Relaxed structures: MgAu

Films of MgAu with (110) faces were cut to different thicknesses. Each has the bulk's composition, and bare surfaces. The in-plane lattice was held at the bulk's, and all atoms relaxed.

The (110) surface of MgAu (Pm-3m), 4.7 Å film, relaxed in PBE (VASP):
4
Lattice="3.3032 0 0 0 4.6714 0 0 0 15.3346" pbc="T T F"
Mg 1.652 0 6.481
Au 0 2.336 6.593
Au 0 0 8.742
Mg 1.652 2.336 8.854

The (110) surface of MgAu (Pm-3m), 9.3 Å film, relaxed in PBE (VASP):
8
Lattice="3.3032 0 0 0 4.6714 0 0 0 20.0038" pbc="T T F"
Mg 1.652 0 6.518
Au 0 2.336 6.559
Mg 1.652 2.336 8.809
Au 0 0 8.893
Au 0 2.336 11.111
Mg 1.652 0 11.195
Au 0 0 13.444
Mg 1.652 2.336 13.485

The (110) surface of MgAu (Pm-3m), 14.0 Å film, relaxed in PBE (VASP):
12
Lattice="3.3032 0 0 0 4.6714 0 0 0 24.673" pbc="T T F"
Mg 1.652 0 6.478
Au 0 2.336 6.566
Mg 1.652 2.336 8.819
Au 0 0 8.856
Au 0 2.336 11.141
Mg 1.652 0 11.188
Au 0 0 13.532
Mg 1.652 2.336 13.485
Au 0 2.336 15.817
Mg 1.652 0 15.854
Au 0 0 18.107
Mg 1.652 2.336 18.195

The (110) surface of MgAu (Pm-3m), 18.7 Å film, relaxed in PBE (VASP):
16
Lattice="3.3032 0 0 0 4.6714 0 0 0 29.3422" pbc="T T F"
Mg 1.652 0 6.49
Au 0 2.336 6.598
Au 0 0 8.848
Mg 1.652 2.336 8.844
Mg 1.652 0 11.172
Au 0 2.336 11.171
Au 0 0 13.504
Mg 1.652 2.336 13.503
Mg 1.652 0 15.839
Au 0 2.336 15.839
Au 0 0 18.172
Mg 1.652 2.336 18.17
Mg 1.652 0 20.498
Au 0 2.336 20.495
Au 0 0 22.744
Mg 1.652 2.336 22.852
